Relaxed structures: Ru4Ge3Si

In Ru4Ge3Si, every Si atom was replaced by C, Sn or Pb. Each began in the structure of Ru4Ge3Si, and the atoms and the lattice relaxed within its symmetry.

Ru4Ge3C (R3), relaxed in PBEsol (GPAW):
{"group": "R3", "cell": {"a": 6.968, "c": 7.626}, "sites": [["C", "3a", 0, 0, 0.0678], ["Ge", "9b", 0.1196, 0.7289, 0.2949], ["Ru", "3a", 0, 0, 0.3464], ["Ru", "9b", 0.1097, 0.4352, 0.5671]]}

Ru4Ge3Sn (R3), relaxed in PBEsol (GPAW):
{"group": "R3", "cell": {"a": 6.875, "c": 8.684}, "sites": [["Ge", "9b", 0.111, 0.7186, 0.3054], ["Ru", "3a", 0, 0, 0.3872], ["Ru", "9b", 0.0025, 0.2541, 0.8685], ["Sn", "3a", 0, 0, 0.0912]]}

Ru4Ge3Pb (R3), relaxed in PBEsol (GPAW):
{"group": "R3", "cell": {"a": 6.91, "c": 8.838}, "sites": [["Ge", "9b", 0.1149, 0.7207, 0.3055], ["Pb", "3a", 0, 0, 0.0924], ["Ru", "3a", 0, 0, 0.3885], ["Ru", "9b", 0.0827, 0.4129, 0.5342]]}
